Orthorhombic Cs2Rb3AgO2Te from first principles

Cs2Rb3AgO2Te was derived from Cs5AgO2Te (P4/mmm) by replacing 60% of the Cs by Rb in an ordered pattern.

Method
Our DFT code relaxed the cell in r2SCAN, with our DFT code's soft PAW datasets, plane waves to 500 eV, Gaussian smearing of 0.02 eV. That geometry also served for the hybrid HSE06 (our DFT code). A copy was also relaxed with PBEsol (our DFT code).

Computing times, on virtual CPUs of a shared AMD EPYC server
Method | k-points | One run
r2SCAN (our DFT code) | 4×4×3 | 72 s on 1 CPU
PBEsol (our DFT code) | 4×4×3 | 60 s on 1 CPU
r2SCAN+D4 (our DFT code) | 4×4×3 | 40 s on 1 CPU
HSE06 (our DFT code) | 2×2×2 | 54 s on 1 CPU
DD-PBE0 (our DFT code) | 2×2×2 | 59 s on 1 CPU
One run is the wall time to compute the 9-atom cell from scratch, at fixed geometry with those k-points, plus any analysis of its bands, orbitals and charges, which differs between methods. One run of DD-PBE0 (our DFT code) leaves out the run for its permittivity.

Spin-orbit coupling is left out of the properties listed below, though the crystal holds Te.

Structure
{"space_group": "Pmm2 (No. 25)", "abc_angstrom": [5.677, 5.826, 9.876], "angles": [90, 90, 90], "sites": [["O", "1a", 0, 0, 0.7072], ["O", "1a", 0, 0, 0.3001], ["Ag", "1a", 0, 0, 0.5038], ["Te", "1d", 0.5, 0.5, 0.992], ["Cs", "1a", 0, 0, 0.9975], ["Rb", "1c", 0.5, 0, 0.7383], ["Rb", "1c", 0.5, 0, 0.2585], ["Rb", "1b", 0, 0.5, 0.7366], ["Cs", "1b", 0, 0.5, 0.2662]]}

Stability
At 0 K, r2SCAN finds no imaginary vibration at the zone centre. Its r2SCAN energy of mixing from Cs5AgO2Te and Rb5AgO2Te in the P4/mmm structure is +5 meV/atom.

Properties
Property | Method and value
Band gap (eV) | r2SCAN gives 1.47, HSE06 gives 2.29, PBEsol gives 1.25
Formation energy (eV/atom) | r2SCAN gives −1.114, PBEsol gives −0.991
Volume per atom (Å³) | r2SCAN gives 36.29, PBEsol gives 35.03
Mean static permittivity | r2SCAN gives 8.2

In r2SCAN the gap is nearly direct; the valence edge is mainly O p. The hybrid DD-PBE0 in our DFT code disagrees on the band gap, giving 3.39 eV. GAM in the program VASP disagrees on the volume per atom, giving 39.11 Å³.